Relaxed structures: Cu2In2STe3

In Cu2In2STe3, every In atom was replaced by Sc, Lu or Tl. Each began in the structure of Cu2In2STe3, and the atoms and the lattice relaxed within its symmetry.

Cu2In2STe3 (C2), relaxed in r2SCAN (our DFT code):
{"group": "C2", "cell": {"a": 13.541, "b": 6.05, "c": 6.068, "beta": 116.54}, "sites": [["Cu", "4c", 0.1132, 0.9993, 0.8349], ["In", "4c", 0.1202, 0.4562, 0.3842], ["S", "2b", 0, 0.2036, 0.5], ["Te", "2a", 0, 0.7576, 0], ["Te", "4c", 0.2492, 0.7249, 0.7876]]}

Cu2In2STe3 (C2), relaxed in PBEsol0+SOC (our DFT code):
{"group": "C2", "cell": {"a": 13.389, "b": 5.991, "c": 6.004, "beta": 116.36}, "sites": [["Cu", "4c", 0.1131, 0.9992, 0.835], ["In", "4c", 0.1205, 0.4569, 0.3843], ["S", "2b", 0, 0.209, 0.5], ["Te", "2a", 0, 0.753, 0], ["Te", "4c", 0.2493, 0.7239, 0.7849]]}

Cu2In2STe3 (C2), relaxed in optB88-vdW (CP2K):
{"group": "C2", "cell": {"a": 13.759, "b": 6.16, "c": 6.169, "beta": 116.23}, "sites": [["Cu", "4c", 0.1124, 0.0032, 0.8294], ["In", "4c", 0.1204, 0.4553, 0.3817], ["S", "2b", 0, 0.2049, 0.5], ["Te", "2a", 0, 0.757, 0], ["Te", "4c", 0.2484, 0.7215, 0.7874]]}

Cu2Sc2STe3 (C2), relaxed in PBEsol (our DFT code):
{"group": "C2", "cell": {"a": 13.542, "b": 4.408, "c": 6.246, "beta": 107.41}, "sites": [["Cu", "4c", 0.1026, 0.933, 0.3597], ["S", "2b", 0, 0.6455, 0.5], ["Sc", "4c", 0.122, 0.7383, 0.8651], ["Te", "2a", 0, 0.2266, 0], ["Te", "4c", 0.2243, 0.2316, 0.7081]]}

Cu2Sc2STe3 (C2), relaxed in HSE06 (our DFT code):
{"group": "C2", "cell": {"a": 13.891, "b": 4.375, "c": 6.5, "beta": 107.72}, "sites": [["Cu", "4c", 0.1047, 0.9436, 0.3649], ["S", "2b", 0, 0.6568, 0.5], ["Sc", "4c", 0.1214, 0.731, 0.8562], ["Te", "2a", 0, 0.2177, 0], ["Te", "4c", 0.2278, 0.2271, 0.7217]]}

Cu2Sc2STe3 (C2), relaxed in PBEsol0+SOC (our DFT code):
{"group": "C2", "cell": {"a": 13.715, "b": 4.329, "c": 6.4, "beta": 107.74}, "sites": [["Cu", "4c", 0.1039, 0.9422, 0.365], ["S", "2b", 0, 0.6501, 0.5], ["Sc", "4c", 0.1218, 0.7337, 0.8581], ["Te", "2a", 0, 0.2203, 0], ["Te", "4c", 0.2274, 0.228, 0.7178]]}

Cu2Sc2STe3 (C2), relaxed in optB88-vdW (CP2K):
{"group": "C2", "cell": {"a": 13.975, "b": 4.388, "c": 6.548, "beta": 107.69}, "sites": [["Cu", "4c", 0.1014, 0.9442, 0.369], ["S", "2b", 0, 0.6438, 0.5], ["Sc", "4c", 0.1211, 0.7336, 0.8548], ["Te", "2a", 0, 0.2231, 0], ["Te", "4c", 0.2285, 0.2276, 0.723]]}

Cu2Lu2STe3 (C2), relaxed in PBEsol (our DFT code):
{"group": "C2", "cell": {"a": 13.75, "b": 4.509, "c": 6.388, "beta": 106.84}, "sites": [["Cu", "4c", 0.102, 0.9322, 0.3563], ["Lu", "4c", 0.1246, 0.7377, 0.869], ["S", "2b", 0, 0.6551, 0.5], ["Te", "2a", 0, 0.2225, 0], ["Te", "4c", 0.2246, 0.2302, 0.6989]]}

Cu2Lu2STe3 (C2), relaxed in HSE06 (our DFT code):
{"group": "C2", "cell": {"a": 14.134, "b": 4.501, "c": 6.656, "beta": 106.81}, "sites": [["Cu", "4c", 0.1043, 0.9432, 0.3618], ["Lu", "4c", 0.1238, 0.7284, 0.8604], ["S", "2b", 0, 0.6713, 0.5], ["Te", "2a", 0, 0.2136, 0], ["Te", "4c", 0.2291, 0.2249, 0.7127]]}

Cu2Tl2STe3 (C2), relaxed in PBEsol (our DFT code):
{"group": "C2", "cell": {"a": 13.604, "b": 6.09, "c": 6.086, "beta": 116.57}, "sites": [["Cu", "4c", 0.1124, 0.0014, 0.3919], ["S", "2b", 0, 0.8132, 0.5], ["Te", "2a", 0, 0.2247, 0], ["Te", "4c", 0.2484, 0.2756, 0.6912], ["Tl", "4c", 0.1218, 0.543, 0.8615]]}

Cu2Tl2STe3 (C2), relaxed in HSE06 (our DFT code):
{"group": "C2", "cell": {"a": 13.741, "b": 6.135, "c": 6.131, "beta": 116.29}, "sites": [["Cu", "4c", 0.1121, 0.9982, 0.8321], ["S", "2b", 0, 0.2014, 0.5], ["Te", "2a", 0, 0.7617, 0], ["Te", "4c", 0.2489, 0.723, 0.7949], ["Tl", "4c", 0.1224, 0.4583, 0.3825]]}

Cu2Tl2STe3 (C2), relaxed in optB88-vdW (CP2K):
{"group": "C2", "cell": {"a": 13.996, "b": 6.279, "c": 6.259, "beta": 116.4}, "sites": [["Cu", "4c", 0.1119, 0.0017, 0.8284], ["S", "2b", 0, 0.1885, 0.5], ["Te", "2a", 0, 0.7753, 0], ["Te", "4c", 0.2474, 0.7215, 0.8041], ["Tl", "4c", 0.1217, 0.456, 0.3789]]}

Cu2Lu2STe3 (C2), held on the lattice of Cu2In2STe3, relaxed in r2SCAN (our DFT code):
{"group": "C2", "cell": {"a": 13.543, "b": 6.049, "c": 6.068, "beta": 116.55}, "sites": [["Cu", "4c", 0.1147, 0.0132, 0.8468], ["Lu", "4c", 0.1152, 0.4434, 0.3748], ["S", "2b", 0, 0.1921, 0.5], ["Te", "2a", 0, 0.7668, 0], ["Te", "4c", 0.2413, 0.725, 0.781]]}

Cu2Lu2STe3 (C2), held on the lattice of Cu2In2STe3, relaxed in PBEsol (our DFT code):
{"group": "C2", "cell": {"a": 13.428, "b": 5.998, "c": 6.016, "beta": 116.48}, "sites": [["Cu", "4c", 0.1155, 0.0238, 0.8538], ["Lu", "4c", 0.1137, 0.4354, 0.3642], ["S", "2b", 0, 0.1885, 0.5], ["Te", "2a", 0, 0.7719, 0], ["Te", "4c", 0.2341, 0.7217, 0.775]]}

Cu2Lu2STe3 (C2), held on the lattice of Cu2In2STe3, relaxed in HSE06 (our DFT code):
{"group": "C2", "cell": {"a": 13.564, "b": 6.075, "c": 6.082, "beta": 116.31}, "sites": [["Cu", "4c", 0.1142, 0.0092, 0.8434], ["Lu", "4c", 0.1166, 0.4469, 0.3777], ["S", "2b", 0, 0.1971, 0.5], ["Te", "2a", 0, 0.7643, 0], ["Te", "4c", 0.2434, 0.7242, 0.7839]]}
